Relaxed structures: Cs2SnBrI5

One point defect at a time was put into Cs2SnBrI5: I-on-Sn antisite; Cs vacancy. The perfect cell has 36 atoms. Its lattice was held, and the atoms relaxed.

A neutral I-on-Sn antisite in Cs2SnBrI5 (I4mm), 36-atom cell, relaxed in r2SCAN:
{"group": "I4mm", "cell": {"a": 11.759, "c": 23.333}, "sites": [["Br", "2a", 0, 0, 0.1162], ["Br", "2a", 0, 0, 0.6178], ["Br", "4b", 0, 0.5, 0.3651], ["Cs", "8c", 0.2462, 0.2462, 0.8754], ["Cs", "8c", 0.2468, 0.2468, 0.1258], ["I", "2a", 0, 0, 0.3767], ["I", "2a", 0, 0, 0.5003], ["I", "2a", 0, 0, 0.8766], ["I", "4b", 0, 0.5, 0.128], ["I", "8d", 0, 0.2461, 0.001], ["I", "8d", 0, 0.254, 0.2517], ["I", "8d", 0, 0.2547, 0.7508], ["I", "8d", 0, 0.262, 0.5006], ["Sn", "2a", 0, 0, 0.0016], ["Sn", "4b", 0, 0.5, 0.2517]]}

A neutral I-on-Sn antisite in Cs2SnBrI5 (I4mm), 36-atom cell, relaxed in PBEsol:
{"group": "I4mm", "cell": {"a": 11.474, "c": 22.882}, "sites": [["Br", "2a", 0, 0, 0.1172], ["Br", "2a", 0, 0, 0.622], ["Br", "4b", 0, 0.5, 0.3683], ["Cs", "8c", 0.2448, 0.2448, 0.1276], ["Cs", "8c", 0.2454, 0.2454, 0.8735], ["I", "2a", 0, 0, 0.3736], ["I", "2a", 0, 0, 0.5011], ["I", "2a", 0, 0, 0.8742], ["I", "4b", 0, 0.5, 0.1241], ["I", "8d", 0, 0.248, 0.252], ["I", "8d", 0, 0.2488, 0.7497], ["I", "8d", 0, 0.2521, 0.0005], ["I", "8d", 0, 0.2576, 0.5024], ["Sn", "2a", 0, 0, 0.0006], ["Sn", "4b", 0, 0.5, 0.2517]]}

A neutral Cs vacancy in Cs2SnBrI5 (I4mm), 36-atom cell, relaxed in r2SCAN:
{"group": "Fmm2", "cell": {"a": 16.63, "b": 16.63, "c": 23.333}, "sites": [["Br", "8c", 0, 0.2482, 0.8648], ["Br", "8d", 0.2368, 0, 0.614], ["Cs", "4a", 0, 0, 0.371], ["Cs", "4a", 0, 0, 0.6244], ["Cs", "4a", 0, 0, 0.8802], ["Cs", "8b", 0.25, 0.25, 0.1261], ["Cs", "8b", 0.25, 0.25, 0.3757], ["I", "8c", 0, 0.2446, 0.6285], ["I", "8d", 0.2483, 0, 0.878], ["I", "16e", 0.1223, 0.1255, 0.7525], ["I", "16e", 0.1231, 0.1299, 0.2513], ["I", "16e", 0.1246, 0.1228, 0.4972], ["I", "16e", 0.1309, 0.1227, 0.0037], ["Sn", "8c", 0, 0.2495, 0.751], ["Sn", "8d", 0.2481, 0, 0.5019]]}

A neutral Cs vacancy in Cs2SnBrI5 (I4mm), 36-atom cell, relaxed in PBEsol:
{"group": "Fmm2", "cell": {"a": 16.227, "b": 16.227, "c": 22.882}, "sites": [["Br", "8c", 0, 0.2494, 0.8664], ["Br", "8d", 0.236, 0, 0.616], ["Cs", "4a", 0, 0, 0.3709], ["Cs", "4a", 0, 0, 0.6246], ["Cs", "4a", 0, 0, 0.8803], ["Cs", "8b", 0.25, 0.25, 0.126], ["Cs", "8b", 0.25, 0.25, 0.3756], ["I", "8c", 0, 0.2434, 0.6266], ["I", "8d", 0.2483, 0, 0.8764], ["I", "16e", 0.1223, 0.1251, 0.4971], ["I", "16e", 0.1245, 0.1235, 0.753], ["I", "16e", 0.1259, 0.1273, 0.2509], ["I", "16e", 0.1287, 0.1254, 0.0038], ["Sn", "8c", 0, 0.2498, 0.2508], ["Sn", "8d", 0.2483, 0, 0.5019]]}
